Tetragonal Nb5In11 from first principles

This crystal was derived from Ti5Al11 (P4mm) by replacing Al by In, then replacing Ti by Nb.

Method
We optimised the atoms and lattice with plane-wave r2SCAN in VASP, keeping the symmetry. For comparison we relaxed it with PBEsol (VASP) and the machine-learned potential MACE-MPA-0.

Computing times, on virtual CPUs of a shared Intel Xeon server
Method | k-points | One run
r2SCAN (VASP) | 8×8×2 | not given
r2SCAN (GPAW) | 8×8×2 | 15 min on 8 CPUs
PBEsol (VASP) | 8×8×2 | not given
mBEEF (VASP) | 8×8×2 | not given
MACE-MPA-0 | n/a | under 1 s on 1 CPU
One run is the wall time to compute the 16-atom cell from scratch, at fixed geometry with those k-points, plus any analysis of its bands, orbitals and charges, which differs between methods.

The density of states is a broadened average over interpolated bands, and can be 20% or more from the value at the Fermi level itself.

Structure
The crystal is tetragonal (P4mm). Its primitive cell in POSCAR format:
Nb5In11
1.0
2.9618 0 2.9618
2.9618 0 -2.9618
0 18.7395 0
In Nb
11 5
Direct
0 0 0.7356
0.5 0.5 0.2468
0.5 0.5 0.9936
0.5 0 0.1183
0 0.5 0.1183
0.5 0 0.3734
0 0.5 0.3734
0.5 0 0.6103
0 0.5 0.6103
0.5 0 0.8651
0 0.5 0.8651
0 0 0.9929
0 0 0.2415
0 0 0.4928
0.5 0.5 0.4908
0.5 0.5 0.7407

Properties
Property | Method and value
Formation energy (eV/atom) | r2SCAN gives 0.031, PBEsol gives 0.069, MACE-MPA-0 gives 0.138
Volume per atom (Å³) | r2SCAN gives 20.55, PBEsol gives 20.03, MACE-MPA-0 gives 20.80
Bulk modulus (GPa) | MACE-MPA-0 gives 97
Density of states within 0.4 eV of E_F (states/eV per atom) | r2SCAN gives 0.47, PBEsol gives 0.55

It has no band gap in r2SCAN, and the states at the Fermi level are mainly Nb d.

Stability
At 0 K, MACE-MPA-0 finds a vibration that is very soft or unstable. In r2SCAN it is unstable against its elements.